Relaxed structures: SrInClBr2

Films of SrInClBr2 with (010) faces were cut to different thicknesses. Each has the bulk's composition, and bare surfaces. Indices refer to the conventional cell of the ordered crystal (P21/m). The in-plane lattice was held at the bulk's, and all atoms relaxed.

SrInClBr2 (P21/m), relaxed in PBEsol:
{"group": "P2_1/m", "cell": {"a": 7.501, "b": 4.711, "c": 9.162, "beta": 91.83}, "sites": [["Br", "2e", 0.0185, 0.75, 0.6881], ["Br", "2e", 0.358, 0.25, 0.8952], ["Cl", "2e", 0.36, 0.75, 0.4116], ["In", "2e", 0.2182, 0.75, 0.0728], ["Sr", "2e", 0.2515, 0.25, 0.5732]]}

SrInClBr2 (P21/m), relaxed in r2SCAN+SOC:
{"group": "P2_1/m", "cell": {"a": 7.723, "b": 4.712, "c": 9.492, "beta": 92.07}, "sites": [["Br", "2e", 0.0211, 0.75, 0.6802], ["Br", "2e", 0.3602, 0.25, 0.8885], ["Cl", "2e", 0.3638, 0.75, 0.4118], ["In", "2e", 0.2361, 0.75, 0.0755], ["Sr", "2e", 0.2519, 0.25, 0.5706]]}

The (010) surface of SrInClBr2 (P21/m), 7.1 Å film, relaxed in HSE06:
15
Lattice="9.6212 0.096 0 -0.1777 7.7947 0 0 0 17.7115" pbc="T T F"
Br 1.169 5.412 5.744
In 0.836 2.53 6.064
Cl 3.721 2.764 6.633
Br 6.226 7.624 6.6
Sr 3.987 5.604 6.718
Sr 5.421 1.754 8.856
Br 8.671 2.174 8.856
Cl 5.689 4.669 8.856
In 8.379 6.832 8.856
Br 2.865 7.396 8.856
Sr 3.987 5.604 10.994
Cl 3.721 2.764 11.079
Br 6.226 7.624 11.111
In 0.836 2.53 11.648
Br 1.169 5.412 11.967

The (010) surface of SrInClBr2 (P21/m), 7.1 Å film, relaxed in PBEsol:
15
Lattice="9.162 0.0034 0 -0.2408 7.4961 0 0 0 17.7115" pbc="T T F"
Br 0.816 5.156 6.059
In 0.691 2.248 6.164
Cl 3.555 2.603 6.614
Br 5.988 7.332 6.607
Sr 3.703 5.406 6.731
Sr 5.235 1.667 8.856
Br 8.42 2.192 8.856
Cl 5.412 4.537 8.856
In 8.097 6.324 8.856
Br 2.588 7.174 8.856
Sr 3.703 5.406 10.98
Cl 3.555 2.603 11.098
Br 5.988 7.332 11.105
In 0.691 2.248 11.548
Br 0.816 5.156 11.652

The (010) surface of SrInClBr2 (P21/m), 7.1 Å film, relaxed in r2SCAN:
15
Lattice="9.4884 -0.0065 0 -0.2575 7.7173 0 0 0 17.7115" pbc="T T F"
Br 0.935 5.235 6.015
In 0.768 2.336 6.164
Cl 3.675 2.706 6.64
Br 6.127 7.538 6.61
Sr 3.837 5.547 6.725
Sr 5.397 1.736 8.856
Br 8.652 2.249 8.856
Cl 5.595 4.657 8.856
In 8.23 6.572 8.856
Br 2.736 7.37 8.856
Sr 3.837 5.547 10.986
Cl 3.675 2.706 11.071
Br 6.127 7.538 11.102
In 0.768 2.336 11.547
Br 0.935 5.235 11.697

The (010) surface of SrInClBr2 (P21/m), 7.1 Å film, relaxed in r2SCAN+SOC:
15
Lattice="9.4859 -0.0107 0 -0.2608 7.7157 0 0 0 17.7115" pbc="T T F"
Br 0.937 5.231 5.998
In 0.766 2.337 6.155
Cl 3.669 2.701 6.64
Br 6.122 7.536 6.611
Sr 3.835 5.542 6.724
Sr 5.39 1.733 8.856
Br 8.652 2.236 8.856
Cl 5.59 4.651 8.856
In 8.228 6.595 8.856
Br 2.729 7.361 8.856
Sr 3.835 5.542 10.987
Cl 3.669 2.701 11.072
Br 6.122 7.536 11.1
In 0.766 2.337 11.556
Br 0.937 5.231 11.714

The (010) surface of SrInClBr2 (P21/m), 9.4 Å film, relaxed in HSE06:
20
Lattice="9.6212 0.096 0 -0.1777 7.7947 0 0 0 20.0672" pbc="T T F"
In 0.728 2.656 5.948
Br 0.924 5.617 6.025
Br 6.037 7.757 6.453
Cl 3.656 3.034 6.604
Sr 3.808 5.856 6.923
Br 8.586 2.861 8.478
Sr 5.464 1.987 8.638
In 8.528 5.99 8.657
Cl 5.572 4.951 9.005
Br 2.854 7.674 9.108
Br 6.59 0.217 10.959
Cl 3.871 2.939 11.062
In 0.916 1.901 11.41
Sr 3.98 5.903 11.429
Br 0.857 5.03 11.59
Sr 5.636 2.035 13.144
Cl 5.788 4.857 13.463
Br 3.406 0.134 13.615
Br 8.52 2.274 14.042
In 8.716 5.235 14.119

The (010) surface of SrInClBr2 (P21/m), 9.4 Å film, relaxed in PBEsol:
20
Lattice="9.162 0.0034 0 -0.2408 7.4961 0 0 0 20.0672" pbc="T T F"
In 0.565 2.442 6.024
Br 0.742 5.402 5.994
Br 5.881 7.423 6.529
Cl 3.436 2.803 6.624
Sr 3.586 5.597 6.893
Br 8.265 2.678 8.592
Sr 5.23 1.868 8.694
In 8.173 5.883 8.651
Cl 5.296 4.759 9.007
Br 2.554 7.342 9.065
Br 6.367 0.157 11.002
Cl 3.625 2.74 11.06
In 0.748 1.616 11.416
Sr 3.691 5.631 11.373
Br 0.656 4.822 11.475
Sr 5.335 1.903 13.175
Cl 5.485 4.697 13.443
Br 3.04 0.077 13.538
In 8.356 5.057 14.043
Br 8.179 2.097 14.073

The (010) surface of SrInClBr2 (P21/m), 9.4 Å film, relaxed in r2SCAN:
20
Lattice="9.4884 -0.0065 0 -0.2575 7.7173 0 0 0 20.0672" pbc="T T F"
In 0.631 2.53 6.004
Br 0.813 5.487 6.025
Br 5.95 7.661 6.477
Cl 3.514 2.915 6.665
Sr 3.707 5.748 6.899
Br 8.49 2.783 8.545
Sr 5.382 1.92 8.673
In 8.439 5.92 8.674
Cl 5.48 4.872 8.999
Br 2.696 7.536 9.08
Br 6.535 0.174 10.987
Cl 3.751 2.839 11.068
In 0.792 1.791 11.393
Sr 3.849 5.791 11.395
Br 0.741 4.928 11.522
Sr 5.524 1.963 13.169
Cl 5.717 4.796 13.402
Br 3.281 0.05 13.59
Br 8.418 2.224 14.043
In 8.6 5.18 14.064

The (010) surface of SrInClBr2 (P21/m), 9.4 Å film, relaxed in r2SCAN+SOC:
20
Lattice="9.4859 -0.0107 0 -0.2608 7.7157 0 0 0 20.0672" pbc="T T F"
In 0.614 2.538 5.995
Br 0.8 5.495 6.019
Br 5.932 7.662 6.472
Cl 3.491 2.914 6.675
Sr 3.693 5.747 6.899
Br 8.484 2.783 8.541
Sr 5.372 1.918 8.671
In 8.434 5.913 8.674
Cl 5.473 4.869 8.993
Br 2.689 7.53 9.086
Br 6.537 0.175 10.981
Cl 3.752 2.836 11.074
In 0.792 1.792 11.394
Sr 3.853 5.787 11.396
Br 0.741 4.922 11.526
Sr 5.532 1.958 13.168
Cl 5.734 4.791 13.392
Br 3.293 0.043 13.595
Br 8.425 2.21 14.048
In 8.611 5.167 14.072

The (010) surface of SrInClBr2 (P21/m), 11.8 Å film, relaxed in HSE06:
25
Lattice="9.6212 0.096 0 -0.1777 7.7947 0 0 0 22.423" pbc="T T F"
In 0.854 2.514 5.935
Br 1.029 5.486 5.948
Br 6.131 7.68 6.504
Cl 3.719 2.906 6.668
Sr 3.914 5.741 6.847
Br 8.633 2.75 8.439
In 8.648 5.933 8.567
Sr 5.508 1.848 8.78
Cl 5.63 4.817 8.972
Br 2.915 7.586 8.986
Br 6.556 0.132 11.211
In 0.773 2.005 11.211
Cl 3.925 2.755 11.211
Br 0.913 5.011 11.211
Sr 3.992 5.72 11.211
Br 2.915 7.586 13.436
Cl 5.63 4.817 13.451
Sr 5.508 1.848 13.643
In 8.648 5.933 13.856
Br 8.633 2.75 13.984
Sr 3.914 5.741 15.576
Cl 3.719 2.906 15.755
Br 6.131 7.68 15.919
In 0.854 2.514 16.488
Br 1.029 5.486 16.475

The (010) surface of SrInClBr2 (P21/m), 11.8 Å film, relaxed in PBEsol:
25
Lattice="9.162 0.0034 0 -0.2408 7.4961 0 0 0 22.423" pbc="T T F"
In 0.685 2.311 5.987
Br 0.822 5.271 5.956
Br 5.929 7.353 6.559
Cl 3.504 2.687 6.675
Sr 3.669 5.486 6.846
Br 8.283 2.569 8.513
In 8.264 5.838 8.607
Sr 5.267 1.734 8.812
Cl 5.353 4.634 8.987
Br 2.6 7.257 8.979
Br 6.357 0.066 11.211
In 0.64 1.754 11.211
Cl 3.689 2.557 11.211
Br 0.722 4.769 11.211
Sr 3.707 5.461 11.211
Cl 5.353 4.634 13.436
Br 2.6 7.257 13.444
Sr 5.267 1.734 13.611
In 8.264 5.838 13.816
Br 8.283 2.569 13.91
Sr 3.669 5.486 15.577
Cl 3.504 2.687 15.748
Br 5.929 7.353 15.864
In 0.685 2.311 16.436
Br 0.822 5.271 16.467

The (010) surface of SrInClBr2 (P21/m), 11.8 Å film, relaxed in r2SCAN:
25
Lattice="9.4884 -0.0065 0 -0.2575 7.7173 0 0 0 22.423" pbc="T T F"
In 0.749 2.399 5.989
Br 0.903 5.365 5.979
Br 6.021 7.592 6.517
Cl 3.575 2.806 6.731
Sr 3.8 5.644 6.841
Br 8.524 2.681 8.489
In 8.55 5.872 8.61
Sr 5.431 1.791 8.797
Cl 5.542 4.751 8.971
Br 2.754 7.456 8.987
Br 6.512 0.091 11.211
In 0.705 1.89 11.211
Cl 3.826 2.665 11.211
Br 0.831 4.885 11.211
Sr 3.882 5.617 11.211
Br 2.754 7.456 13.435
Cl 5.542 4.751 13.452
Sr 5.431 1.791 13.626
In 8.55 5.872 13.813
Br 8.524 2.681 13.934
Sr 3.8 5.644 15.582
Cl 3.575 2.806 15.692
Br 6.021 7.592 15.906
In 0.749 2.399 16.434
Br 0.903 5.365 16.444

The (010) surface of SrInClBr2 (P21/m), 11.8 Å film, relaxed in r2SCAN+SOC:
25
Lattice="9.4859 -0.0107 0 -0.2608 7.7157 0 0 0 22.423" pbc="T T F"
In 0.744 2.398 5.987
Br 0.898 5.362 5.975
Br 6.01 7.595 6.513
Cl 3.566 2.804 6.737
Sr 3.795 5.642 6.842
Br 8.523 2.679 8.489
In 8.556 5.862 8.611
Sr 5.428 1.788 8.796
Cl 5.541 4.749 8.969
Br 2.748 7.45 8.989
Br 6.512 0.091 11.211
In 0.707 1.887 11.211
Cl 3.825 2.662 11.211
Br 0.831 4.88 11.211
Sr 3.884 5.614 11.211
Br 2.748 7.45 13.434
Cl 5.541 4.749 13.454
Sr 5.428 1.788 13.627
In 8.556 5.862 13.812
Br 8.523 2.679 13.933
Sr 3.795 5.642 15.581
Cl 3.566 2.804 15.686
Br 6.01 7.595 15.91
In 0.744 2.398 16.436
Br 0.898 5.362 16.448

The (010) surface of SrInClBr2 (P21/m), 14.1 Å film, relaxed in HSE06:
30
Lattice="9.6212 0.096 0 -0.1777 7.7947 0 0 0 24.7787" pbc="T T F"
In 0.783 2.677 5.867
Br 0.959 5.64 5.934
Br 6.056 7.773 6.486
Cl 3.648 3.035 6.637
Sr 3.823 5.864 6.895
Br 8.532 2.887 8.354
In 8.507 6.086 8.507
Sr 5.436 1.978 8.734
Cl 5.544 4.94 9.009
Br 2.87 7.724 9.034
Br 6.503 0.23 11.114
In 0.692 2.078 11.065
Br 0.892 5.117 11.108
Cl 3.874 2.895 11.196
Sr 3.948 5.866 11.327
Sr 5.496 2.024 13.452
Cl 5.569 4.995 13.583
Br 8.552 2.773 13.671
In 8.752 5.813 13.714
Br 2.941 7.661 13.664
Br 6.573 0.167 15.745
Cl 3.9 2.951 15.769
Sr 4.008 5.912 16.045
In 0.937 1.805 16.272
Br 0.912 5.003 16.424
Sr 5.62 2.027 17.884
Cl 5.796 4.856 18.141
Br 3.388 0.118 18.292
Br 8.485 2.251 18.845
In 8.661 5.213 18.912

The (010) surface of SrInClBr2 (P21/m), 14.1 Å film, relaxed in PBEsol:
30
Lattice="9.162 0.0034 0 -0.2408 7.4961 0 0 0 24.7787" pbc="T T F"
In 0.619 2.47 5.937
Br 0.764 5.427 5.946
Br 5.862 7.454 6.54
Cl 3.435 2.809 6.659
Sr 3.596 5.604 6.886
Br 8.21 2.694 8.461
In 8.16 5.988 8.559
Sr 5.207 1.86 8.779
Cl 5.285 4.753 9.019
Br 2.573 7.384 9.022
Br 6.317 0.167 11.141
In 0.568 1.801 11.125
Br 0.723 4.861 11.102
Cl 3.644 2.691 11.199
Sr 3.684 5.601 11.311
Sr 5.238 1.898 13.468
Cl 5.278 4.808 13.579
Br 2.605 7.332 13.638
Br 8.198 2.639 13.676
In 8.353 5.699 13.654
Br 6.348 0.116 15.757
Cl 3.636 2.746 15.76
Sr 3.714 5.64 15.999
In 0.761 1.512 16.22
Br 0.711 4.805 16.318
Sr 5.326 1.896 17.893
Cl 5.486 4.69 18.12
Br 3.06 0.046 18.239
Br 8.157 2.072 18.833
In 8.303 5.03 18.842

The (010) surface of SrInClBr2 (P21/m), 14.1 Å film, relaxed in r2SCAN:
30
Lattice="9.4884 -0.0065 0 -0.2575 7.7173 0 0 0 24.7787" pbc="T T F"
In 0.673 2.552 5.939
Br 0.832 5.512 5.972
Br 5.948 7.686 6.503
Cl 3.5 2.925 6.711
Sr 3.716 5.76 6.885
Br 8.432 2.809 8.436
In 8.43 6.018 8.565
Sr 5.358 1.913 8.762
Cl 5.461 4.868 9.006
Br 2.711 7.583 9.03
Br 6.462 0.184 11.138
In 0.615 1.948 11.109
Br 0.812 4.981 11.116
Cl 3.771 2.795 11.195
Sr 3.838 5.756 11.314
Sr 5.393 1.955 13.464
Cl 5.46 4.916 13.584
Br 2.769 7.527 13.641
Br 8.419 2.73 13.663
In 8.616 5.763 13.67
Br 6.52 0.128 15.749
Cl 3.77 2.843 15.773
Sr 3.873 5.798 16.016
In 0.801 1.693 16.214
Br 0.799 4.902 16.342
Sr 5.515 1.951 17.894
Cl 5.731 4.786 18.068
Br 3.283 0.024 18.276
Br 8.399 2.198 18.807
In 8.558 5.159 18.839

The (010) surface of SrInClBr2 (P21/m), 14.1 Å film, relaxed in r2SCAN+SOC:
30
Lattice="9.4859 -0.0107 0 -0.2608 7.7157 0 0 0 24.7787" pbc="T T F"
In 0.661 2.55 5.936
Br 0.82 5.509 5.967
Br 5.936 7.679 6.503
Cl 3.487 2.92 6.712
Sr 3.702 5.755 6.886
Br 8.42 2.806 8.431
In 8.415 6.012 8.559
Sr 5.347 1.909 8.762
Cl 5.449 4.862 9.005
Br 2.7 7.577 9.032
Br 6.458 0.182 11.135
In 0.605 1.949 11.107
Br 0.805 4.977 11.112
Cl 3.765 2.792 11.198
Sr 3.832 5.751 11.316
Sr 5.393 1.954 13.463
Cl 5.461 4.913 13.58
Br 2.767 7.523 13.644
Br 8.421 2.728 13.667
In 8.62 5.756 13.672
Br 6.525 0.128 15.747
Cl 3.776 2.843 15.774
Sr 3.878 5.796 16.017
In 0.81 1.693 16.219
Br 0.805 4.899 16.348
Sr 5.523 1.95 17.892
Cl 5.738 4.785 18.067
Br 3.289 0.026 18.275
Br 8.405 2.196 18.812
In 8.564 5.155 18.843
